NiCu2Al (Cmmm)

The starting structure is that of Cu (Fm-3m), with 1/4 of the Cu replaced by Ni and 1/4 of the Cu replaced by Al in one ordered arrangement.

Structure relaxed by PBE in the program GPAW. Relaxed separately: the machine-learned potential PET-OMat-S.

Computing times, on virtual CPUs of a shared server
Method | k-points | One run
PBE (GPAW) | 10×10×15 | 2.5 min on 4 CPUs
LAK (VASP) | 10×10×15 | not given
PET-OMat-S | n/a | under 1 s on 1 CPU
One run is the wall time to compute the 4-atom cell from scratch, at fixed geometry with those k-points, plus any analysis of its bands, orbitals and charges, which differs between methods.

The density of states is a broadened average over interpolated bands, and can be 20% or more from the value at the Fermi level itself. The properties listed below are for a state with no moment on Ni. The Fermi velocity is from interpolated bands, which at times puts it 10 to 20% too low.

The crystal is orthorhombic (Cmmm). Its primitive cell in JSON:
{"lattice_angstrom": [[0.0, 2.5422, -3.5655], [0.0, 2.5422, 3.5655], [2.7158, 0.0, 0.0]], "species": ["Al", "Ni", "Cu", "Cu"], "fractional": [[0.0, 0.0, 0.5], [0.5, 0.5, 0.5], [0.0, 0.5, 0.0], [0.5, 0.0, 0.0]]}

At 0 K, PET-OMat-S finds no imaginary vibration in a supercell of 64 atoms.

Property | PBE | PET-OMat-S
Formation energy (eV/atom) | −0.166 | −0.173
Volume per atom (Å³) | 12.31 | 12.13
Bulk modulus (GPa) | n/a | 142
Density of states at E_F (states/eV per atom) | 0.52 | n/a
Mean Fermi velocity (10⁵ m/s) | 4.7 | n/a

It has no band gap in PBE, and the states at the Fermi level are mainly Ni d and Cu d. The force field EAM disagrees on the bulk modulus, giving 75 GPa.